Computed properties of Y2In2S (R-3m)

Y2In2S was derived from Sc2In2S (R-3m) by replacing Sc by Y.

Method
Structure relaxed by PBEsol in our DFT code. Relaxed separately: the hybrid HSE06 (our DFT code), the machine-learned potential SevenNet-l3i5 and r2SCAN (our DFT code).

Computing times, on virtual CPUs of a shared AMD EPYC server
Method | k-points | One run
PBEsol (our DFT code) | 13×13×13 | 71 s on 1 CPU
r2SCAN (our DFT code) | 13×13×13 | 53 s on 1 CPU
HSE06 (our DFT code) | 11×11×11 | 2.4 min on 16 CPUs
HISS (our DFT code) | 11×11×11 | 3 min on 16 CPUs
SevenNet-l3i5 | n/a | under 1 s on 1 CPU
One run is the wall time to compute the 5-atom cell from scratch, at fixed geometry with those k-points, plus any analysis of its bands, orbitals and charges, which differs between methods.

PBEsol: This metal's shear constants change too much with the k-mesh or smearing to give. The formation energy's elemental references include the S8 molecule. HSE06 tends to make a metal's bands too wide and its moments too large, so a GGA is often nearer to measurement. The density of states is a broadened average over interpolated bands, and can be 20% or more from the value at the Fermi level itself.

Structure
The crystal is trigonal (R-3m). Its primitive cell in POSCAR format:
Y2In2S
1.0
1.8378 0 -3.1831
3.6755 0 0
-1.8378 -10.9075 -1.061
S Y In
1 2 2
Direct
0 0 0
0.284 0.432 0.148
0.716 0.568 0.852
0.4572 0.0856 0.6285
0.5428 0.9144 0.3715

Stability
At 0 K, SevenNet-l3i5 finds almost no stiffness against one strain.

Properties
Property | PBEsol | HSE06 | SevenNet-l3i5 | r2SCAN
Formation energy (eV/atom) | −0.989 | −1.045 | −0.922 | −1.085
Volume per atom (Å³) | 25.52 | 26.44 | 25.67 | 26.55
Bulk modulus (GPa) | 61 | n/a | n/a | n/a
Density of states at E_F (states/eV per atom) | 0.61 | 0.49 | n/a | 0.58
Highest phonon at Γ (cm⁻¹) | 329 | n/a | 273 | n/a

It has no band gap in PBEsol, and the states at the Fermi level are mainly Y d and In p. It has none in HSE06 or HISS either. VdW-DF2 in the program VASP disagrees on the volume per atom, giving 28.81 Å³.